Relaxed structures: WN

In WN, every N atom was replaced by C, P or As. Each began in the structure of WN, and the atoms and the lattice relaxed within its symmetry.

WN (P63mc), relaxed in rev-vdW-DF2 (CP2K):
{"group": "P6_3mc", "cell": {"a": 2.898, "c": 6.427}, "sites": [["N", "2b", "1/3", "2/3", 0.9675], ["W", "2b", "1/3", "2/3", 0.6575]]}

WC (P63mc), unstable to distortion according to a learned potential, relaxed in PBE (VASP):
{"group": "P6_3mc", "cell": {"a": 3.126, "c": 6.006}, "sites": [["C", "2b", "1/3", "2/3", 0.9779], ["W", "2b", "1/3", "2/3", 0.6471]]}

WC (P63mc), unstable to distortion according to a learned potential, relaxed in rev-vdW-DF2 (CP2K):
{"group": "P6_3mc", "cell": {"a": 3.104, "c": 5.989}, "sites": [["C", "2b", "1/3", "2/3", 0.9775], ["W", "2b", "1/3", "2/3", 0.6475]]}

WP (P63mc), relaxed in PBE (VASP):
{"group": "P6_3mc", "cell": {"a": 3.047, "c": 8.166}, "sites": [["P", "2b", "1/3", "2/3", 0.9625], ["W", "2b", "1/3", "2/3", 0.6625]]}

WP (P63mc), relaxed in r2SCAN (VASP):
{"group": "P6_3mc", "cell": {"a": 3.047, "c": 8.089}, "sites": [["P", "2b", "1/3", "2/3", 0.9635], ["W", "2b", "1/3", "2/3", 0.6615]]}

WP (P63mc), relaxed in rev-vdW-DF2 (CP2K):
{"group": "P6_3mc", "cell": {"a": 3.038, "c": 8.17}, "sites": [["P", "2b", "1/3", "2/3", 0.9623], ["W", "2b", "1/3", "2/3", 0.6627]]}

WAs (P63mc), relaxed in PBE (VASP):
{"group": "P6_3mc", "cell": {"a": 3.028, "c": 8.841}, "sites": [["As", "2b", "1/3", "2/3", 0.9572], ["W", "2b", "1/3", "2/3", 0.6678]]}

WAs (P63mc), relaxed in rev-vdW-DF2 (CP2K):
{"group": "P6_3mc", "cell": {"a": 3.006, "c": 8.914}, "sites": [["As", "2b", "1/3", "2/3", 0.9566], ["W", "2b", "1/3", "2/3", 0.6684]]}

WC (P63mc), held on the lattice of WN, relaxed in PBE (VASP):
{"group": "P6_3mc", "cell": {"a": 2.918, "c": 6.457}, "sites": [["C", "2b", "1/3", "2/3", 0.9685], ["W", "2b", "1/3", "2/3", 0.6565]]}

WC (P63mc), held on the lattice of WN, relaxed in r2SCAN (VASP):
{"group": "P6_3mc", "cell": {"a": 2.893, "c": 6.439}, "sites": [["C", "2b", "1/3", "2/3", 0.9681], ["W", "2b", "1/3", "2/3", 0.6569]]}

WC (P63mc), held on the lattice of WN, relaxed in rev-vdW-DF2 (CP2K):
{"group": "P6_3mc", "cell": {"a": 2.898, "c": 6.427}, "sites": [["C", "2b", "1/3", "2/3", 0.9681], ["W", "2b", "1/3", "2/3", 0.6569]]}
